Relaxed structures: KLuS2

In KLuS2, every Lu atom was replaced by Y or In. Each began in the structure of KLuS2, and the atoms and the lattice relaxed within its symmetry.

KLuS2 (R-3m), relaxed in rSCAN (GPAW):
{"group": "R-3m", "cell": {"a": 3.947, "c": 21.833}, "sites": [["K", "3a", 0, 0, 0], ["Lu", "3b", 0, 0, 0.5], ["S", "6c", 0, 0, 0.2333]]}

KYS2 (R-3m), relaxed in rSCAN (GPAW):
{"group": "R-3m", "cell": {"a": 4.034, "c": 21.874}, "sites": [["K", "3a", 0, 0, 0], ["S", "6c", 0, 0, 0.2344], ["Y", "3b", 0, 0, 0.5]]}

KInS2 (R-3m), relaxed in PBE (VASP):
{"group": "R-3m", "cell": {"a": 3.941, "c": 22.008}, "sites": [["In", "3b", 0, 0, 0.5], ["K", "3a", 0, 0, 0], ["S", "6c", 0, 0, 0.2319]]}

KInS2 (R-3m), relaxed in rSCAN (GPAW):
{"group": "R-3m", "cell": {"a": 3.894, "c": 21.781}, "sites": [["In", "3b", 0, 0, 0.5], ["K", "3a", 0, 0, 0], ["S", "6c", 0, 0, 0.2321]]}

KInS2 (R-3m), held on the lattice of KLuS2, relaxed in PBE (VASP):
{"group": "R-3m", "cell": {"a": 3.976, "c": 22.065}, "sites": [["In", "3b", 0, 0, 0.5], ["K", "3a", 0, 0, 0], ["S", "6c", 0, 0, 0.2314]]}

KInS2 (R-3m), held on the lattice of KLuS2, relaxed in PBEsol (GPAW):
{"group": "R-3m", "cell": {"a": 3.909, "c": 21.699}, "sites": [["In", "3b", 0, 0, 0.5], ["K", "3a", 0, 0, 0], ["S", "6c", 0, 0, 0.2318]]}

KInS2 (R-3m), held on the lattice of KLuS2, relaxed in rSCAN (GPAW):
{"group": "R-3m", "cell": {"a": 3.947, "c": 21.834}, "sites": [["In", "3b", 0, 0, 0.5], ["K", "3a", 0, 0, 0], ["S", "6c", 0, 0, 0.2314]]}
